Relaxed structures: Nb4O5

In Nb4O5, one Nb atom in 16 was replaced by V or Hf. All runs used one cell of 36 atoms, in which the atoms and the lattice relaxed.

V substituting for Nb in Nb4O5 (P42/nmc), 1 in 16, relaxed in r2SCAN:
36
Lattice="6.6297 0.0018 4.7991 0 6.6332 4.8017 -6.6297 0.0018 4.7991" pbc="T T T"
O 0.002 0.002 2.39
Nb 0.003 1.962 3.387
Nb -3.315 1.322 3.827
Nb 3.315 1.371 3.816
O -5.211 1.408 4.798
O -1.418 1.408 4.798
O 1.414 1.411 4.804
O 5.216 1.411 4.804
O -3.315 3.311 4.814
Nb -1.366 3.331 5.795
Nb 1.387 3.326 5.769
Nb -1.966 6.622 6.226
Nb 1.958 6.613 6.212
O -0.002 0.004 7.189
O -4.728 1.895 7.193
O -1.901 1.895 7.193
O 1.902 1.897 7.205
O 4.728 1.897 7.205
O -4.689 4.748 7.222
O -1.941 4.748 7.222
O 1.896 4.725 7.204
O 4.733 4.725 7.204
Nb -0.003 1.964 8.186
Nb -6.598 4.678 8.193
Nb -0.032 4.678 8.193
V -3.315 5.338 8.595
Nb 3.315 5.283 8.614
O -3.315 3.317 9.597
O -5.15 5.223 9.574
O -1.48 5.223 9.574
O 1.412 5.229 9.599
O 5.218 5.229 9.599
Nb -1.387 3.328 10.568
Nb 1.366 3.333 10.594
Nb -1.958 6.614 11.012
Nb 1.966 6.623 11.025

V substituting for Nb in Nb4O5 (P42/nmc), 1 in 16, relaxed in PBEsol:
36
Lattice="6.5895 0.0012 4.7677 0 6.596 4.7694 -6.5895 0.0012 4.7677" pbc="T T T"
O 0.003 0.002 2.38
Nb 0.003 1.949 3.356
Nb -3.295 1.317 3.808
Nb 3.295 1.364 3.801
O -5.184 1.399 4.769
O -1.405 1.399 4.769
O 1.402 1.399 4.773
O 5.187 1.399 4.773
O -3.295 3.292 4.775
Nb -1.358 3.311 5.748
Nb 1.378 3.307 5.723
Nb -1.953 6.584 6.195
Nb 1.946 6.575 6.178
O -0.003 0.004 7.148
O -4.696 1.886 7.146
O -1.893 1.886 7.146
O 1.894 1.89 7.158
O 4.696 1.89 7.158
O -4.654 4.716 7.177
O -1.936 4.716 7.177
O 1.888 4.695 7.158
O 4.701 4.695 7.158
Nb -0.003 1.95 8.124
Nb -6.559 4.652 8.13
Nb -0.03 4.652 8.13
V -3.295 5.299 8.545
Nb 3.295 5.25 8.567
O -3.295 3.309 9.516
O -5.117 5.194 9.507
O -1.472 5.194 9.507
O 1.399 5.202 9.536
O 5.19 5.202 9.536
Nb -1.378 3.309 10.491
Nb 1.358 3.313 10.516
Nb -1.946 6.576 10.945
Nb 1.953 6.586 10.963

Hf substituting for Nb in Nb4O5 (P42/nmc), 1 in 16, relaxed in r2SCAN:
36
Lattice="6.6466 -0.0041 4.8535 0 6.6868 4.8476 -6.6466 -0.0041 4.8535" pbc="T T T"
O -0.017 0 2.472
Nb 0.002 1.979 3.414
Nb 3.323 1.338 3.833
Nb -3.323 1.542 3.935
O -5.217 1.402 4.838
O -1.429 1.402 4.838
O 1.419 1.437 4.84
O 3.323 3.3 4.861
O 1.403 5.258 4.855
Nb -1.325 3.348 5.862
Nb 1.325 3.332 5.879
Nb 1.989 0.008 6.207
Nb 4.658 0.008 6.207
Nb -4.672 0.011 6.293
Nb -1.975 0.011 6.293
O 0.017 -0.004 7.325
O -4.752 1.916 7.271
O -1.895 1.916 7.271
O 1.917 1.897 7.298
O 4.729 1.897 7.298
O -4.744 4.785 7.259
O -1.902 4.785 7.259
O 1.894 4.785 7.269
O 4.752 4.785 7.269
Nb -0.002 1.975 8.267
Nb 0 4.716 8.263
Nb 3.323 5.344 8.682
Hf -3.323 5.075 8.771
O -1.419 1.433 9.694
O 3.323 3.334 9.664
O 1.423 5.248 9.694
O 5.224 5.248 9.694
O -1.403 5.253 9.708
Nb -1.325 3.328 10.733
Nb 1.325 3.344 10.715
Nb 0 4.712 13.116

Hf substituting for Nb in Nb4O5 (P42/nmc), 1 in 16, relaxed in PBEsol:
36
Lattice="6.6306 -0.007 4.7934 0 6.6375 4.7835 -6.6306 -0.007 4.7934" pbc="T T T"
O -0.01 -0.004 2.414
Nb 0.001 1.961 3.368
Nb 3.315 1.34 3.803
Nb -3.315 1.416 3.835
O -1.406 1.4 4.788
O 1.416 1.421 4.78
O 3.315 3.288 4.819
O 1.375 5.214 4.804
Nb -1.352 3.315 5.758
Nb 1.335 3.31 5.781
Nb -4.671 0.007 6.218
Nb -1.959 0.007 6.218
Nb 1.959 0.01 6.187
Nb 4.671 0.01 6.187
O 0.01 -0.011 7.208
O -4.732 1.904 7.184
O -1.898 1.904 7.184
O 1.901 1.904 7.192
O 4.73 1.904 7.192
O -4.741 4.728 7.163
O -1.889 4.728 7.163
O 1.892 4.742 7.181
O 4.738 4.742 7.181
Nb -0.001 1.954 8.161
Nb 0.002 4.678 8.155
Hf -3.315 5.113 8.643
Nb 3.315 5.285 8.592
O -1.416 1.414 9.573
O 1.406 1.393 9.582
O 3.315 3.303 9.559
O -1.375 5.206 9.597
O 1.418 5.21 9.576
O 5.212 5.21 9.576
Nb -1.335 3.303 10.574
Nb 1.352 3.308 10.551
Nb -0.002 4.671 12.948
